Relaxed structures: CdHgSeTe

Biaxial strain was applied to CdHgSeTe in the (0001) plane. Positive strain is tensile. Indices refer to the conventional cell of the ordered crystal (P3m1). The atoms and the rest of the lattice relaxed, so that the only stress is the imposed one.

CdHgSeTe (P3m1), relaxed in PBE+SOC (our DFT code):
{"group": "P3m1", "cell": {"a": 4.545, "c": 7.433}, "sites": [["Cd", "1b", "1/3", "2/3", 0.9849], ["Hg", "1a", 0, 0, 0.5122], ["Se", "1b", "1/3", "2/3", 0.6241], ["Te", "1a", 0, 0, 0.1271]]}

CdHgSeTe (P3m1), relaxed in TPSS (VASP):
{"group": "P3m1", "cell": {"a": 4.558, "c": 7.421}, "sites": [["Cd", "1b", "1/3", "2/3", 0.9861], ["Hg", "1a", 0, 0, 0.5119], ["Se", "1b", "1/3", "2/3", 0.6246], ["Te", "1a", 0, 0, 0.1257]]}

CdHgSeTe (P3m1), relaxed in PBE+D3(BJ) (CP2K):
{"group": "P3m1", "cell": {"a": 4.502, "c": 7.386}, "sites": [["Cd", "1b", "1/3", "2/3", 0.9838], ["Hg", "1a", 0, 0, 0.5131], ["Se", "1b", "1/3", "2/3", 0.6239], ["Te", "1a", 0, 0, 0.1275]]}

CdHgSeTe (P3m1), -1% biaxial strain in the (0001) plane, relaxed in r2SCAN (our DFT code):
{"group": "P3m1", "cell": {"a": 4.46, "c": 7.422}, "sites": [["Cd", "1b", "1/3", "2/3", 0.983], ["Hg", "1a", 0, 0, 0.5103], ["Se", "1b", "1/3", "2/3", 0.6261], ["Te", "1a", 0, 0, 0.1289]]}

CdHgSeTe (P3m1), -1% biaxial strain in the (0001) plane, relaxed in PBE (VASP):
{"group": "P3m1", "cell": {"a": 4.513, "c": 7.504}, "sites": [["Cd", "1b", "1/3", "2/3", 0.984], ["Hg", "1a", 0, 0, 0.5099], ["Se", "1b", "1/3", "2/3", 0.6264], ["Te", "1a", 0, 0, 0.128]]}

CdHgSeTe (P3m1), -1% biaxial strain in the (0001) plane, relaxed in PBE+SOC (our DFT code):
{"group": "P3m1", "cell": {"a": 4.498, "c": 7.49}, "sites": [["Cd", "1b", "1/3", "2/3", 0.9831], ["Hg", "1a", 0, 0, 0.5105], ["Se", "1b", "1/3", "2/3", 0.6256], ["Te", "1a", 0, 0, 0.1291]]}

CdHgSeTe (P3m1), -1% biaxial strain in the (0001) plane, relaxed in TPSS (VASP):
{"group": "P3m1", "cell": {"a": 4.512, "c": 7.48}, "sites": [["Cd", "1b", "1/3", "2/3", 0.9843], ["Hg", "1a", 0, 0, 0.51], ["Se", "1b", "1/3", "2/3", 0.6262], ["Te", "1a", 0, 0, 0.1277]]}

CdHgSeTe (P3m1), -1% biaxial strain in the (0001) plane, relaxed in PBE+D3(BJ) (CP2K):
{"group": "P3m1", "cell": {"a": 4.458, "c": 7.448}, "sites": [["Cd", "1b", "1/3", "2/3", 0.9819], ["Hg", "1a", 0, 0, 0.511], ["Se", "1b", "1/3", "2/3", 0.6258], ["Te", "1a", 0, 0, 0.1297]]}

CdHgSeTe (P3m1), -2% biaxial strain in the (0001) plane, relaxed in r2SCAN (our DFT code):
{"group": "P3m1", "cell": {"a": 4.415, "c": 7.483}, "sites": [["Cd", "1b", "1/3", "2/3", 0.9812], ["Hg", "1a", 0, 0, 0.5082], ["Se", "1b", "1/3", "2/3", 0.6279], ["Te", "1a", 0, 0, 0.131]]}

CdHgSeTe (P3m1), -2% biaxial strain in the (0001) plane, relaxed in PBE (VASP):
{"group": "P3m1", "cell": {"a": 4.468, "c": 7.562}, "sites": [["Cd", "1b", "1/3", "2/3", 0.9821], ["Hg", "1a", 0, 0, 0.5082], ["Se", "1b", "1/3", "2/3", 0.628], ["Te", "1a", 0, 0, 0.13]]}

CdHgSeTe (P3m1), -2% biaxial strain in the (0001) plane, relaxed in PBE+SOC (our DFT code):
{"group": "P3m1", "cell": {"a": 4.453, "c": 7.548}, "sites": [["Cd", "1b", "1/3", "2/3", 0.9813], ["Hg", "1a", 0, 0, 0.5087], ["Se", "1b", "1/3", "2/3", 0.6272], ["Te", "1a", 0, 0, 0.1311]]}

CdHgSeTe (P3m1), -2% biaxial strain in the (0001) plane, relaxed in TPSS (VASP):
{"group": "P3m1", "cell": {"a": 4.467, "c": 7.541}, "sites": [["Cd", "1b", "1/3", "2/3", 0.9824], ["Hg", "1a", 0, 0, 0.508], ["Se", "1b", "1/3", "2/3", 0.6279], ["Te", "1a", 0, 0, 0.1299]]}

CdHgSeTe (P3m1), -2% biaxial strain in the (0001) plane, relaxed in PBE+D3(BJ) (CP2K):
{"group": "P3m1", "cell": {"a": 4.412, "c": 7.511}, "sites": [["Cd", "1b", "1/3", "2/3", 0.9801], ["Hg", "1a", 0, 0, 0.5087], ["Se", "1b", "1/3", "2/3", 0.6277], ["Te", "1a", 0, 0, 0.1317]]}

CdHgSeTe (P3m1), -3% biaxial strain in the (0001) plane, relaxed in r2SCAN (our DFT code):
{"group": "P3m1", "cell": {"a": 4.37, "c": 7.546}, "sites": [["Cd", "1b", "1/3", "2/3", 0.9793], ["Hg", "1a", 0, 0, 0.5059], ["Se", "1b", "1/3", "2/3", 0.6299], ["Te", "1a", 0, 0, 0.1331]]}

CdHgSeTe (P3m1), -3% biaxial strain in the (0001) plane, relaxed in PBE (VASP):
{"group": "P3m1", "cell": {"a": 4.422, "c": 7.622}, "sites": [["Cd", "1b", "1/3", "2/3", 0.9803], ["Hg", "1a", 0, 0, 0.5063], ["Se", "1b", "1/3", "2/3", 0.6296], ["Te", "1a", 0, 0, 0.1321]]}

CdHgSeTe (P3m1), -3% biaxial strain in the (0001) plane, relaxed in PBE+SOC (our DFT code):
{"group": "P3m1", "cell": {"a": 4.408, "c": 7.607}, "sites": [["Cd", "1b", "1/3", "2/3", 0.9795], ["Hg", "1a", 0, 0, 0.5067], ["Se", "1b", "1/3", "2/3", 0.6289], ["Te", "1a", 0, 0, 0.1332]]}

CdHgSeTe (P3m1), -3% biaxial strain in the (0001) plane, relaxed in TPSS (VASP):
{"group": "P3m1", "cell": {"a": 4.421, "c": 7.602}, "sites": [["Cd", "1b", "1/3", "2/3", 0.9806], ["Hg", "1a", 0, 0, 0.5059], ["Se", "1b", "1/3", "2/3", 0.6298], ["Te", "1a", 0, 0, 0.132]]}

CdHgSeTe (P3m1), -3% biaxial strain in the (0001) plane, relaxed in PBE+D3(BJ) (CP2K):
{"group": "P3m1", "cell": {"a": 4.367, "c": 7.576}, "sites": [["Cd", "1b", "1/3", "2/3", 0.9783], ["Hg", "1a", 0, 0, 0.5064], ["Se", "1b", "1/3", "2/3", 0.6297], ["Te", "1a", 0, 0, 0.1339]]}

CdHgSeTe (P3m1), -3% biaxial strain in the (0001) plane, other dimensions held, relaxed in r2SCAN (our DFT code):
{"group": "P3m1", "cell": {"a": 4.37, "c": 7.362}, "sites": [["Cd", "1b", "1/3", "2/3", 0.9812], ["Hg", "1a", 0, 0, 0.5091], ["Se", "1b", "1/3", "2/3", 0.627], ["Te", "1a", 0, 0, 0.131]]}

CdHgSeTe (P3m1), -3% biaxial strain in the (0001) plane, other dimensions held, relaxed in PBE (VASP):
{"group": "P3m1", "cell": {"a": 4.422, "c": 7.45}, "sites": [["Cd", "1b", "1/3", "2/3", 0.982], ["Hg", "1a", 0, 0, 0.5089], ["Se", "1b", "1/3", "2/3", 0.6272], ["Te", "1a", 0, 0, 0.1302]]}

CdHgSeTe (P3m1), -3% biaxial strain in the (0001) plane, other dimensions held, relaxed in PBE+SOC (our DFT code):
{"group": "P3m1", "cell": {"a": 4.408, "c": 7.436}, "sites": [["Cd", "1b", "1/3", "2/3", 0.9812], ["Hg", "1a", 0, 0, 0.5093], ["Se", "1b", "1/3", "2/3", 0.6264], ["Te", "1a", 0, 0, 0.1313]]}

CdHgSeTe (P3m1), -3% biaxial strain in the (0001) plane, other dimensions held, relaxed in TPSS (VASP):
{"group": "P3m1", "cell": {"a": 4.421, "c": 7.423}, "sites": [["Cd", "1b", "1/3", "2/3", 0.9824], ["Hg", "1a", 0, 0, 0.5089], ["Se", "1b", "1/3", "2/3", 0.627], ["Te", "1a", 0, 0, 0.1299]]}

CdHgSeTe (P3m1), -3% biaxial strain in the (0001) plane, other dimensions held, relaxed in PBE+D3(BJ) (CP2K):
{"group": "P3m1", "cell": {"a": 4.367, "c": 7.387}, "sites": [["Cd", "1b", "1/3", "2/3", 0.9801], ["Hg", "1a", 0, 0, 0.5098], ["Se", "1b", "1/3", "2/3", 0.6266], ["Te", "1a", 0, 0, 0.1318]]}
